Relaxed structures: InSb

In InSb, one In atom in 16 was replaced by Hf or Pb. All runs used one cell of 32 atoms, in which the atoms and the lattice relaxed.

Hf substituting for In in InSb (F-43m), 1 in 16, spin-polarized, relaxed in r2SCAN (VASP):
{"group": "I-43m", "cell": {"a": 13.125}, "sites": [["Hf", "2a", 0, 0, 0], ["In", "6b", 0, 0, 0.5], ["In", "24g", 0.0002, 0.2504, 0.2504], ["Sb", "8c", 0.1235, 0.1235, 0.1235], ["Sb", "24g", 0.1248, 0.1248, 0.6251]]}

Hf substituting for In in InSb (F-43m), 1 in 16, spin-polarized, relaxed in PBEsol (VASP):
{"group": "I-43m", "cell": {"a": 13.053}, "sites": [["Hf", "2a", 0, 0, 0], ["In", "6b", 0, 0, 0.5], ["In", "24g", 0.0001, 0.2505, 0.2505], ["Sb", "8c", 0.1233, 0.1233, 0.1233], ["Sb", "24g", 0.1248, 0.1248, 0.6251]]}

Pb substituting for In in InSb (F-43m), 1 in 16, relaxed in r2SCAN (VASP):
{"group": "I-43m", "cell": {"a": 13.175}, "sites": [["In", "6b", 0, 0, 0.5], ["In", "24g", 0.0006, 0.2517, 0.7483], ["Pb", "2a", 0, 0, 0], ["Sb", "8c", 0.1306, 0.1306, 0.1306], ["Sb", "24g", 0.1242, 0.1242, 0.6251]]}

Pb substituting for In in InSb (F-43m), 1 in 16, relaxed in PBEsol (VASP):
{"group": "I-43m", "cell": {"a": 13.101}, "sites": [["In", "6b", 0, 0, 0.5], ["In", "24g", 0.001, 0.2516, 0.7484], ["Pb", "2a", 0, 0, 0], ["Sb", "8c", 0.1303, 0.1303, 0.1303], ["Sb", "24g", 0.1244, 0.1244, 0.6249]]}
